Triclinic C18H16Cl2N4O2Te2 from first principles

This crystal was built from C18H16Cl2N4O2S2 (P-1) by replacing S by Te.

How was it computed?
VASP relaxed the cell in HSE06+D3, with PBE PAW potentials (H, C, N, O, Cl, Te_GW), a 520 eV cutoff, Gaussian smearing of 0.02 eV, 25% exact exchange screened at 0.2 1/Å, and energies, forces and stresses corrected to twice the k-points along each axis by r2SCAN's change. A copy was also relaxed with r2SCAN+D3(BJ) (our DFT code).

Computing times, on virtual CPUs of a shared AMD EPYC server
Method | k-points | One run
HSE06+D3 (VASP) | 3×2×2 | not given
r2SCAN+D3(BJ) (our DFT code) | 4×2×2 | 84 s on 1 CPU
r2SCAN+rVV10 (our DFT code) | 4×2×2 | 33 s on 6 CPUs
MGGAC (VASP) | 4×2×2 | not given
PBE0 (VASP) | 2×1×1 | not given
One run is the wall time to compute the 44-atom cell from scratch, at fixed geometry with those k-points, plus any analysis of its bands, orbitals and charges, which differs between methods. Semilocal runs correct the energies, forces and stresses of HSE06+D3 (VASP) for a coarse k-mesh, and a single run's time leaves them out.

Spin-orbit coupling is left out of the properties listed below, though the crystal holds Te. The formation energy's elemental references include diamond-cubic C. HSE06+D3 (VASP): In tests on layered crystals, this functional mostly had a layer's own lattice within 1%, but put the layers 2 to 3% too far apart. The HSE06+D3 k-mesh is coarse, which can put its gap about 0.05 eV off.

Where are the atoms?
data_C18H16Cl2N4O2Te2
_symmetry_space_group_name_H-M 'P-1'
_symmetry_Int_Tables_number 2
_cell_length_a 6.411
_cell_length_b 8.871
_cell_length_c 9.543
_cell_angle_alpha 91.46
_cell_angle_beta 90.5
_cell_angle_gamma 94.14
loop_
_atom_site_label
_atom_site_fract_x
_atom_site_fract_y
_atom_site_fract_z
H1 0.3351 0.9817 0.1207
H2 0.1153 0.2529 0.9004
H3 0.8248 0.1696 0.3385
H4 0.0674 0.6362 0.4779
H5 0.553 0.2159 0.5167
H6 0.4474 0.0227 0.3358
H7 0.0413 0.5771 0.86
H8 0.2062 0.4491 0.057
C1 0.0164 0.82 0.621
C2 0.0438 0.2888 0.4803
C3 0.2495 0.3007 0.5289
C4 0.3943 0.2056 0.4767
C5 0.3335 0.0978 0.3742
C6 0.1275 0.0842 0.3247
C7 0.0511 0.9652 0.2216
C8 0.1813 0.7901 0.0431
C9 0.0375 0.4327 0.0393
N1 0.1994 0.9154 0.1306
N2 0.0023 0.707 0.0407
O1 0.1312 0.0871 0.7812
Te1 0.563 0.2558 0.0758
Cl1 0.3254 0.434 0.6561

What does the calculation predict?
Property | HSE06+D3 | r2SCAN+D3(BJ)
Band gap (eV) | 2.34 | 1.55
Formation energy (eV/atom) | n/a | −0.140
Volume per atom (Å³) | 12.30 | 11.82
Harmonic-mean electron mass (m_e) | 1.931 | 1.739

In HSE06+D3 the gap is indirect; the valence edge is mainly Te p. PBE0 typically makes a semiconductor's gap 0.5 eV too wide. The hybrid PBE0 in the program VASP disagrees on the band gap, giving 3.07 eV. The machine-learned potential MACE-MPA-0+D3(BJ) has no result, as it relaxes the crystal to another structure.

What is known of its stability?
At 0 K, rVV10 in our DFT code finds no imaginary vibration at the zone centre.